Relaxed structures: MgZnAl4O8

The amount of N in MgZnAl4O8 was varied, by putting it in place of one O atom (next to 3 Al and 1 Mg) in cells of 56 and 14 atoms. In each cell the atoms and the lattice relaxed.

N substituting for O (next to 3 Al and 1 Mg) in MgZnAl4O8 (F-43m), 3.12% N, spin-polarized, relaxed in PBEsol (VASP):
{"group": "R3m", "cell": {"a": 11.494, "c": 14.013}, "sites": [["Al", "3a", 0, 0, 0.8738], ["Al", "9b", 0.0017, 0.5008, 0.8745], ["Al", "9b", 0.0838, 0.1675, 0.0413], ["Al", "9b", 0.1695, 0.0848, 0.7077], ["Al", "18c", 0.0845, 0.4162, 0.0419], ["Mg", "3a", 0, 0, 0.4972], ["Mg", "9b", 0.1671, 0.3341, 0.833], ["N", "3a", 0, 0, 0.6426], ["O", "3a", 0, 0, 0.1104], ["O", "9b", 0.0012, 0.5006, 0.1113], ["O", "9b", 0.0744, 0.1488, 0.7876], ["O", "9b", 0.092, 0.1841, 0.2968], ["O", "9b", 0.1481, 0.074, 0.9626], ["O", "9b", 0.1668, 0.3336, 0.9719], ["O", "9b", 0.1855, 0.0927, 0.4544], ["O", "18c", 0.0182, 0.2586, 0.1203], ["O", "18c", 0.0901, 0.4038, 0.2962], ["Zn", "3a", 0, 0, 0.2494], ["Zn", "9b", 0.0013, 0.5006, 0.2509]]}

N substituting for O (next to 3 Al and 1 Mg) in MgZnAl4O8 (F-43m), 12.5% N, spin-polarized, relaxed in PBEsol (VASP):
14
Lattice="-0.0181 4.0662 4.0662 4.0662 -0.0181 4.0662 4.0662 4.0662 -0.0181" pbc="T T T"
O 0.904 0.904 0.904
O 3.165 3.165 0.891
Zn 2.037 2.037 2.037
O 5.203 2.929 2.929
O 2.929 5.203 2.929
O 3.165 0.891 3.165
O 0.891 3.165 3.165
Mg 4.024 4.024 4.024
Al 7.113 5.066 5.066
Al 5.066 7.113 5.066
O 2.929 2.929 5.203
N 5.182 5.182 5.182
Al 5.066 5.066 7.113
Al 7.098 7.098 7.098
